BaCa3Pd (I4mm)

The starting structure is a calculated one from the Open Quantum Materials Database.

We optimised the atoms and lattice with plane-wave r2SCAN in our DFT code, keeping the symmetry. For comparison we relaxed it with PBEsol (our DFT code) and the machine-learned potential PET-OMat-S.

Computing times, on virtual CPUs of a shared AMD EPYC server
Method | k-points | One run
r2SCAN (our DFT code) | 6×6×6 | 69 s on 1 CPU
r2SCAN (VASP) | 6×6×6 | not given
PBEsol (our DFT code) | 6×6×6 | 29 s on 1 CPU
r2SCAN+SOC (our DFT code) | 6×6×6 | 1.7 min on 1 CPU
SCAN+rVV10 (VASP) | 6×6×6 | not given
HSE06 (Quantum ESPRESSO) | 4×4×4 | not given
PET-OMat-S | n/a | under 1 s on 1 CPU
One run is the wall time to compute the 5-atom cell from scratch, at fixed geometry with those k-points, plus any analysis of its bands, orbitals and charges, which differs between methods.

Tetragonal, I4mm (No. 107), with a = 5.805 Å, c = 11.833 Å
Ca 2a (0, 0, 0.4980), 4b (0, 1/2, 0.2490)
Pd 2a (0, 0, 0.2618)
Ba 2a (0, 0, 0.0009)

Formation energy (eV/atom): r2SCAN gives −0.304, PBEsol gives −0.281, PET-OMat-S gives −0.300
Volume per atom (Å³): r2SCAN gives 39.88, PBEsol gives 37.73, PET-OMat-S gives 40.12
Bulk modulus (GPa): PBEsol gives 19, PET-OMat-S gives 17
Shear modulus (GPa): PBEsol gives 11, PET-OMat-S gives 10
Debye temperature from elasticity (K): PBEsol gives 184, PET-OMat-S gives 179
Highest TO phonon at Γ (cm⁻¹): PBEsol gives 191, PET-OMat-S gives 183

It has no band gap in r2SCAN.

At 0 K, PBEsol finds no imaginary vibration at the zone centre.